Relaxed structures: Ti4VC2N3

In Ti4VC2N3, one Ti atom in 16 (site 1 of 4) was replaced by Sn or Pb. All runs used one cell of 40 atoms, in which the atoms and the lattice relaxed.

Ti4VC2N3 (R3m), relaxed in r2SCAN:
{"group": "R3m", "cell": {"a": 2.998, "c": 36.688}, "sites": [["C", "3a", 0, 0, 0.4993], ["C", "3a", 0, 0, 0.7014], ["N", "3a", 0, 0, 0.0988], ["N", "3a", 0, 0, 0.2999], ["N", "3a", 0, 0, 0.901], ["Ti", "3a", 0, 0, 0.0019], ["Ti", "3a", 0, 0, 0.1997], ["Ti", "3a", 0, 0, 0.6], ["Ti", "3a", 0, 0, 0.7991], ["V", "3a", 0, 0, 0.3988]]}

Ti4VC2N3 (R3m), relaxed in PBEsol:
{"group": "R3m", "cell": {"a": 2.977, "c": 36.421}, "sites": [["C", "3a", 0, 0, 0.4993], ["C", "3a", 0, 0, 0.7015], ["N", "3a", 0, 0, 0.0987], ["N", "3a", 0, 0, 0.3001], ["N", "3a", 0, 0, 0.9008], ["Ti", "3a", 0, 0, 0.0016], ["Ti", "3a", 0, 0, 0.1999], ["Ti", "3a", 0, 0, 0.6001], ["Ti", "3a", 0, 0, 0.799], ["V", "3a", 0, 0, 0.3991]]}

Ti4VC2N3 (R3m), relaxed in r2SCAN+SOC:
{"group": "R3m", "cell": {"a": 2.998, "c": 36.694}, "sites": [["C", "3a", 0, 0, 0.2986], ["C", "3a", 0, 0, 0.5007], ["N", "3a", 0, 0, 0.099], ["N", "3a", 0, 0, 0.7001], ["N", "3a", 0, 0, 0.9012], ["Ti", "3a", 0, 0, 0.2008], ["Ti", "3a", 0, 0, 0.4], ["Ti", "3a", 0, 0, 0.8003], ["Ti", "3a", 0, 0, 0.9981], ["V", "3a", 0, 0, 0.6012]]}

Ti4VC2N3 (R3m), relaxed in HSE06:
{"group": "R3m", "cell": {"a": 2.98, "c": 36.438}, "sites": [["C", "3a", 0, 0, 0.4991], ["C", "3a", 0, 0, 0.7014], ["N", "3a", 0, 0, 0.0989], ["N", "3a", 0, 0, 0.2998], ["N", "3a", 0, 0, 0.901], ["Ti", "3a", 0, 0, 0.0024], ["Ti", "3a", 0, 0, 0.1998], ["Ti", "3a", 0, 0, 0.5999], ["Ti", "3a", 0, 0, 0.799], ["V", "3a", 0, 0, 0.3987]]}

Ti4VC2N3 (R3m), relaxed in HISS:
{"group": "R3m", "cell": {"a": 2.969, "c": 36.309}, "sites": [["C", "3a", 0, 0, 0.2987], ["C", "3a", 0, 0, 0.5009], ["N", "3a", 0, 0, 0.0989], ["N", "3a", 0, 0, 0.7003], ["N", "3a", 0, 0, 0.901], ["Ti", "3a", 0, 0, 0.201], ["Ti", "3a", 0, 0, 0.4001], ["Ti", "3a", 0, 0, 0.8003], ["Ti", "3a", 0, 0, 0.9973], ["V", "3a", 0, 0, 0.6014]]}

Sn substituting for Ti (site 1 of 4) in Ti4VC2N3 (R3m), 1 in 16, relaxed in r2SCAN:
{"group": "R3m", "cell": {"a": 6.025, "c": 36.956}, "sites": [["C", "3a", 0, 0, 0.4993], ["C", "3a", 0, 0, 0.7001], ["C", "9b", 0.167, 0.3339, 0.8326], ["C", "9b", 0.1703, 0.3406, 0.036], ["N", "3a", 0, 0, 0.0993], ["N", "3a", 0, 0, 0.2998], ["N", "3a", 0, 0, 0.9001], ["N", "9b", 0.0006, 0.5003, 0.2987], ["N", "9b", 0.1668, 0.3336, 0.2336], ["N", "9b", 0.1669, 0.3339, 0.4331], ["Sn", "3a", 0, 0, 0.0024], ["Ti", "3a", 0, 0, 0.1995], ["Ti", "3a", 0, 0, 0.5989], ["Ti", "3a", 0, 0, 0.7997], ["Ti", "9b", 0.0002, 0.5001, 0.0023], ["Ti", "9b", 0.0003, 0.5002, 0.799], ["Ti", "9b", 0.0006, 0.5003, 0.1995], ["Ti", "9b", 0.1685, 0.337, 0.9318], ["V", "3a", 0, 0, 0.4001], ["V", "9b", 0.0273, 0.5136, 0.4003]]}

Sn substituting for Ti (site 1 of 4) in Ti4VC2N3 (R3m), 1 in 16, relaxed in PBEsol:
{"group": "R3m", "cell": {"a": 5.984, "c": 36.704}, "sites": [["C", "3a", 0, 0, 0.2996], ["C", "3a", 0, 0, 0.5008], ["C", "9b", 0.0006, 0.5003, 0.5008], ["C", "9b", 0.0076, 0.5038, 0.297], ["N", "3a", 0, 0, 0.1], ["N", "3a", 0, 0, 0.7], ["N", "3a", 0, 0, 0.9012], ["N", "9b", 0.0001, 0.5001, 0.0999], ["N", "9b", 0.0002, 0.5001, 0.9003], ["N", "9b", 0.1677, 0.3353, 0.0346], ["Sn", "3a", 0, 0, 0.9975], ["Ti", "3a", 0, 0, 0.2006], ["Ti", "3a", 0, 0, 0.4012], ["Ti", "3a", 0, 0, 0.8004], ["Ti", "9b", 0.0003, 0.5002, 0.201], ["Ti", "9b", 0.0038, 0.5019, 0.4015], ["Ti", "9b", 0.1668, 0.3336, 0.3314], ["Ti", "9b", 0.1669, 0.3338, 0.1337], ["V", "3a", 0, 0, 0.5995], ["V", "9b", 0.1789, 0.3578, 0.9327]]}

Sn substituting for Ti (site 1 of 4) in Ti4VC2N3 (R3m), 1 in 16, relaxed in r2SCAN+SOC:
{"group": "R3m", "cell": {"a": 6.025, "c": 36.955}, "sites": [["C", "3a", 0, 0, 0.2999], ["C", "3a", 0, 0, 0.5007], ["C", "9b", 0.0006, 0.5003, 0.5008], ["C", "9b", 0.0073, 0.5037, 0.2974], ["N", "3a", 0, 0, 0.0998], ["N", "3a", 0, 0, 0.7002], ["N", "3a", 0, 0, 0.9007], ["N", "9b", 0.0003, 0.5001, 0.0997], ["N", "9b", 0.0006, 0.5003, 0.9003], ["N", "9b", 0.167, 0.3339, 0.0346], ["Sn", "3a", 0, 0, 0.9975], ["Ti", "3a", 0, 0, 0.2003], ["Ti", "3a", 0, 0, 0.4011], ["Ti", "3a", 0, 0, 0.8005], ["Ti", "9b", 0.0037, 0.5019, 0.4015], ["Ti", "9b", 0.1668, 0.3336, 0.3311], ["Ti", "9b", 0.1668, 0.3337, 0.5343], ["Ti", "9b", 0.167, 0.3339, 0.1338], ["V", "3a", 0, 0, 0.5999], ["V", "9b", 0.1803, 0.3606, 0.9331]]}

Sn substituting for Ti (site 1 of 4) in Ti4VC2N3 (R3m), 1 in 16, relaxed in HSE06:
{"group": "R3m", "cell": {"a": 5.99, "c": 36.733}, "sites": [["C", "3a", 0, 0, 0.4991], ["C", "3a", 0, 0, 0.6993], ["C", "9b", 0.167, 0.334, 0.8325], ["C", "9b", 0.1708, 0.3415, 0.0362], ["N", "3a", 0, 0, 0.0995], ["N", "3a", 0, 0, 0.3], ["N", "3a", 0, 0, 0.9001], ["N", "9b", 0.0006, 0.5003, 0.2987], ["N", "9b", 0.1668, 0.3336, 0.2336], ["N", "9b", 0.1671, 0.3343, 0.4333], ["Sn", "3a", 0, 0, 0.0029], ["Ti", "3a", 0, 0, 0.1995], ["Ti", "3a", 0, 0, 0.5988], ["Ti", "3a", 0, 0, 0.7997], ["Ti", "9b", 0.0003, 0.5001, 0.0025], ["Ti", "9b", 0.0005, 0.5003, 0.1996], ["Ti", "9b", 0.001, 0.5005, 0.7988], ["Ti", "9b", 0.1683, 0.3365, 0.9317], ["V", "3a", 0, 0, 0.4004], ["V", "9b", 0.0348, 0.5174, 0.4]]}

Sn substituting for Ti (site 1 of 4) in Ti4VC2N3 (R3m), 1 in 16, relaxed in HISS:
{"group": "R3m", "cell": {"a": 5.97, "c": 36.59}, "sites": [["C", "3a", 0, 0, 0.3013], ["C", "3a", 0, 0, 0.5009], ["C", "9b", 0.0009, 0.5004, 0.5007], ["C", "9b", 0.0081, 0.504, 0.2974], ["N", "3a", 0, 0, 0.0999], ["N", "3a", 0, 0, 0.6999], ["N", "3a", 0, 0, 0.9001], ["N", "9b", 0.0004, 0.5002, 0.0996], ["N", "9b", 0.0019, 0.5009, 0.9], ["N", "9b", 0.1667, 0.3335, 0.0346], ["Sn", "3a", 0, 0, 0.9969], ["Ti", "3a", 0, 0, 0.1998], ["Ti", "3a", 0, 0, 0.4011], ["Ti", "3a", 0, 0, 0.8008], ["Ti", "9b", 0.0029, 0.5015, 0.4016], ["Ti", "9b", 0.167, 0.334, 0.1337], ["Ti", "9b", 0.1676, 0.3351, 0.5347], ["Ti", "9b", 0.1677, 0.3355, 0.3306], ["V", "3a", 0, 0, 0.5999], ["V", "9b", 0.1863, 0.3726, 0.9335]]}

Pb substituting for Ti (site 1 of 4) in Ti4VC2N3 (R3m), 1 in 16, relaxed in r2SCAN:
{"group": "R3m", "cell": {"a": 6.046, "c": 37.234}, "sites": [["C", "3a", 0, 0, 0.4993], ["C", "3a", 0, 0, 0.7003], ["C", "9b", 0.1669, 0.3339, 0.8326], ["C", "9b", 0.1748, 0.3497, 0.0375], ["N", "3a", 0, 0, 0.0998], ["N", "3a", 0, 0, 0.3], ["N", "3a", 0, 0, 0.8998], ["N", "9b", 0.0009, 0.5005, 0.8996], ["N", "9b", 0.0132, 0.5066, 0.2963], ["N", "9b", 0.1668, 0.3335, 0.4337], ["Pb", "3a", 0, 0, 0.0027], ["Ti", "3a", 0, 0, 0.1991], ["Ti", "3a", 0, 0, 0.5976], ["Ti", "3a", 0, 0, 0.7996], ["Ti", "9b", 0.001, 0.5005, 0.7994], ["Ti", "9b", 0.0015, 0.5007, 0.0027], ["Ti", "9b", 0.1668, 0.3336, 0.5324], ["Ti", "9b", 0.1687, 0.3373, 0.9314], ["V", "3a", 0, 0, 0.4019], ["V", "9b", 0.0299, 0.515, 0.4012]]}

Pb substituting for Ti (site 1 of 4) in Ti4VC2N3 (R3m), 1 in 16, relaxed in PBEsol:
{"group": "R3m", "cell": {"a": 6.004, "c": 36.951}, "sites": [["C", "3a", 0, 0, 0.2994], ["C", "3a", 0, 0, 0.5007], ["C", "9b", 0.0006, 0.5003, 0.5008], ["C", "9b", 0.0155, 0.5078, 0.2956], ["N", "3a", 0, 0, 0.1003], ["N", "3a", 0, 0, 0.6999], ["N", "3a", 0, 0, 0.9008], ["N", "9b", 0.0001, 0.5001, 0.8997], ["N", "9b", 0.1671, 0.3343, 0.4339], ["N", "9b", 0.1735, 0.347, 0.0367], ["Pb", "3a", 0, 0, 0.9973], ["Ti", "3a", 0, 0, 0.2006], ["Ti", "3a", 0, 0, 0.4027], ["Ti", "3a", 0, 0, 0.8006], ["Ti", "9b", 0.0002, 0.5001, 0.8008], ["Ti", "9b", 0.0044, 0.5022, 0.4019], ["Ti", "9b", 0.1668, 0.3336, 0.5341], ["Ti", "9b", 0.1673, 0.3345, 0.3311], ["V", "3a", 0, 0, 0.5978], ["V", "9b", 0.1801, 0.3601, 0.9319]]}

Pb substituting for Ti (site 1 of 4) in Ti4VC2N3 (R3m), 1 in 16, relaxed in r2SCAN+SOC:
{"group": "R3m", "cell": {"a": 6.046, "c": 37.227}, "sites": [["C", "3a", 0, 0, 0.4993], ["C", "3a", 0, 0, 0.7003], ["C", "9b", 0.167, 0.3339, 0.8326], ["C", "9b", 0.1748, 0.3497, 0.0374], ["N", "3a", 0, 0, 0.0997], ["N", "3a", 0, 0, 0.2999], ["N", "3a", 0, 0, 0.8998], ["N", "9b", 0.0009, 0.5004, 0.8996], ["N", "9b", 0.0127, 0.5064, 0.2963], ["N", "9b", 0.1668, 0.3335, 0.4337], ["Pb", "3a", 0, 0, 0.0031], ["Ti", "3a", 0, 0, 0.1992], ["Ti", "3a", 0, 0, 0.5976], ["Ti", "3a", 0, 0, 0.7996], ["Ti", "9b", 0.001, 0.5005, 0.7994], ["Ti", "9b", 0.0013, 0.5007, 0.0025], ["Ti", "9b", 0.1668, 0.3335, 0.5324], ["Ti", "9b", 0.1685, 0.337, 0.9314], ["V", "3a", 0, 0, 0.4019], ["V", "9b", 0.0303, 0.5152, 0.4012]]}

Pb substituting for Ti (site 1 of 4) in Ti4VC2N3 (R3m), 1 in 16, relaxed in HSE06:
{"group": "R3m", "cell": {"a": 6.008, "c": 37.021}, "sites": [["C", "3a", 0, 0, 0.3005], ["C", "3a", 0, 0, 0.5008], ["C", "9b", 0.0007, 0.5003, 0.5008], ["C", "9b", 0.017, 0.5085, 0.2957], ["N", "3a", 0, 0, 0.1003], ["N", "3a", 0, 0, 0.6999], ["N", "3a", 0, 0, 0.9], ["N", "9b", 0.1667, 0.3334, 0.4338], ["N", "9b", 0.1668, 0.3337, 0.2328], ["N", "9b", 0.1724, 0.3448, 0.0369], ["Pb", "3a", 0, 0, 0.9965], ["Ti", "3a", 0, 0, 0.2006], ["Ti", "3a", 0, 0, 0.4025], ["Ti", "3a", 0, 0, 0.8008], ["Ti", "9b", 0.0004, 0.5002, 0.8008], ["Ti", "9b", 0.0034, 0.5017, 0.4021], ["Ti", "9b", 0.1672, 0.3345, 0.3305], ["Ti", "9b", 0.1676, 0.3352, 0.5342], ["V", "3a", 0, 0, 0.5978], ["V", "9b", 0.1854, 0.3707, 0.9325]]}

Pb substituting for Ti (site 1 of 4) in Ti4VC2N3 (R3m), 1 in 16, relaxed in HISS:
{"group": "R3m", "cell": {"a": 5.985, "c": 36.856}, "sites": [["C", "3a", 0, 0, 0.4991], ["C", "3a", 0, 0, 0.6987], ["C", "9b", 0.1671, 0.3341, 0.8326], ["C", "9b", 0.1754, 0.3509, 0.0372], ["N", "3a", 0, 0, 0.1003], ["N", "3a", 0, 0, 0.3002], ["N", "3a", 0, 0, 0.8998], ["N", "9b", 0.0089, 0.5044, 0.2968], ["N", "9b", 0.1669, 0.3338, 0.4339], ["N", "9b", 0.1669, 0.3338, 0.2331], ["Pb", "3a", 0, 0, 0.0042], ["Ti", "3a", 0, 0, 0.1991], ["Ti", "3a", 0, 0, 0.5978], ["Ti", "3a", 0, 0, 0.7999], ["Ti", "9b", 0.0022, 0.5011, 0.0027], ["Ti", "9b", 0.0024, 0.5012, 0.799], ["Ti", "9b", 0.1667, 0.3335, 0.5325], ["Ti", "9b", 0.1682, 0.3364, 0.9313], ["V", "3a", 0, 0, 0.4017], ["V", "9b", 0.0427, 0.5213, 0.4006]]}
